Computed properties of VMo3Se5Te3 (P3m1)

This crystal was built from WMo3Se5Te3 (P3m1; itself made from MoSe2 by substitution) by replacing W by V.

Method
rev-vdW-DF2: plane-wave DFT (VASP), gave the structure

Computing times, on virtual CPUs of a shared server
Method | k-points | One run
rev-vdW-DF2 (VASP) | 11×11×1 | 3.5 min on 16 CPUs
One run is the wall time to compute the 12-atom cell from scratch, at fixed geometry with those k-points, plus any analysis of its bands, orbitals and charges, which differs between methods.

The spins were started parallel, and another order may lie lower.

Properties
Method | Formation energy (eV/atom) | Spin moment per atom (μB) | Volume per atom (Å³)
rev-vdW-DF2 | −0.513 | 0.07 | 22.15

It has no band gap in rev-vdW-DF2.

Structure
The crystal is trigonal (P3m1). Its primitive cell in extended XYZ format, in Å:
12
Lattice="1.6975 -2.9402 0 1.6975 2.9402 0 0 0 26.6293" pbc="T T T"
Se 0 0 5.116
Se 1.698 0.98 8.206
Se 0 0 1.824
Se 1.698 0.98 21.658
Se 0 0 14.871
Mo 1.698 0.98 3.469
Mo 0 0 23.288
Mo 1.698 0.98 16.501
Te 1.698 0.98 11.572
Te 1.698 0.98 25.172
Te 0 0 18.385
V 0 0 9.714

V has 3 Se at 2.47 and 3 Te at 2.70 Å.